Crystal record: TiNbN (P3m1)

TiNbN was built from TiWN (P3m1; itself made from Nb2N by substitution) by replacing W by Nb.

PBEsol: plane-wave DFT, gave the structure
PET-OMat-S: machine-learned potential, relaxed for itself

Computing times, on virtual CPUs of a shared Intel Xeon (Granite Rapids) server
Method | k-points | One run
PBEsol | 14×14×8 | 27 s on 1 CPU
r2SCAN | 14×14×8 | 94 s on 1 CPU
PET-OMat-S | n/a | under 1 s on 1 CPU
One run is the wall time to compute the 3-atom cell from scratch, at fixed geometry with those k-points, plus any analysis of its bands, orbitals and charges, which differs between methods.

The plasma energy is the unscreened one, from the bands' slopes on the Fermi surface, which was sampled on a fine grid of its own, and not on the k-mesh. It is not the plasmon's energy, which is shifted by transitions between bands. Among metals that have been measured, Drude fits to optical data mostly come within 10% of such values for simple and noble metals. They are up to about 40% lower for transition metals and their compounds, and lower still for strongly correlated ones. The mean over directions is a root mean square. The resistivity is only the part that phonons cause in a perfect, ordered crystal, by the Boltzmann equation with harmonic phonons and no thermal expansion. In tests, half of 39 compounds measured 1.2 to 2 times PBEsol's, in part from their defects. A third measured more, carbides often several times as much, and a few somewhat less. The mean over directions is the inverse of the mean conductivity, and is near a polycrystal's value.

The crystal is trigonal (P3m1). Its primitive cell in POSCAR format:
TiNbN
1.0
3.0234 0 0
-1.5117 2.6183 0
0 0 4.8183
N Ti Nb
1 1 1
Direct
0 0 0.5114
0.3333 0.6667 0.7433
0.6667 0.3333 0.2454

Property | PBEsol | PET-OMat-S
Formation energy (eV/atom) | −1.229 | −1.109
Volume per atom (Å³) | 12.71 | 13.17
Resistivity from phonons at 300 K (mean over directions), in μΩ cm | 36.5 | n/a
Drude plasma energy (mean over directions), in eV | 2.39 | n/a

It has no band gap in PBEsol, and the states at the Fermi level are mainly Ti d and Nb d.

At 0 K, PBEsol finds no imaginary vibration in a supercell of 81 atoms.